Monoclinic Li2CrF4 from first principles

Li2CrF4 was modelled from Li2CrCl4 (C2/m) by replacing Cl by F.

Method
Structure relaxed by HSE06 in the program VASP. Relaxed separately: r2SCAN (VASP) and PBEsol (VASP).

Computing times, on virtual CPUs of a shared Intel Xeon server
Method | k-points | One run
HSE06 (VASP) | 2×2×2 | not given
PBEsol (VASP) | 6×6×6 | not given
r2SCAN (VASP) | 6×6×6 | not given
PBEsol+DMFT (w2dynamics) | 10×8×8 | 4.8 min on 8 CPUs
One run is the wall time to compute the 14-atom cell from scratch, at fixed geometry with those k-points, plus any analysis of its bands, orbitals and charges, which differs between methods. Semilocal runs correct the energies, forces and stresses of HSE06 (VASP) for a coarse k-mesh, and a single run's time leaves them out. DMFT's k-points and times are for primitive cells, which can have fewer atoms, and one run covers its bands and all the iterations of its loop.

A machine-learned potential finds that this structure, once disturbed, distorts and gains at least 74 meV per atom. The HSE06 k-mesh is coarse, which can put its gap about 0.1 eV off. Bulk Li2CrF4 was computed with one antiparallel order, which can lower its symmetry. At its relaxed geometry under PBEsol, the parallel order ends about 70 meV per magnetic atom higher, and no other order was tried.

Structure
The crystal is monoclinic, C2/m (No. 12), with a = 6.112 Å, b = 8.160 Å, c = 3.261 Å, β = 98.6°. Its sites are Li 4e (1/4, 1/4, 0); F 4h (0, 0.241, 1/2), 4i (0.766, 0, 0.016); Cr 2c (0, 0, 1/2). Li has 6 F at 2.04 to 2.40 Å; Cr has 6 F at 1.96 to 2.36 Å.

Properties
Property | Method and value
Band gap (eV) | HSE06 gives 4.32, r2SCAN gives 1.77, PBEsol gives 1.46
Formation energy (eV/atom) | HSE06 gives −2.851, r2SCAN gives −2.879, PBEsol gives −2.525
Volume per atom (Å³) | HSE06 gives 11.49, r2SCAN gives 10.83, PBEsol gives 10.94

In HSE06 the gap is direct; the valence edge is mainly Cr d; the conduction edge is mainly Cr s and F s. Dynamical mean-field theory (PBEsol+DMFT in w2dynamics; U = 5.7 eV and J = 0.7 eV on Cr d; a static U of 12 eV on F p) describes the paramagnet at 600 K. Such results depend on U and J, and a gap is typically 0.6 eV off. The paramagnet is an insulator, whose states are 91% Cr d just below the gap and 91% just above. It has a gap of about 3.2 eV and unscreened d moments of up to 3.9 μB.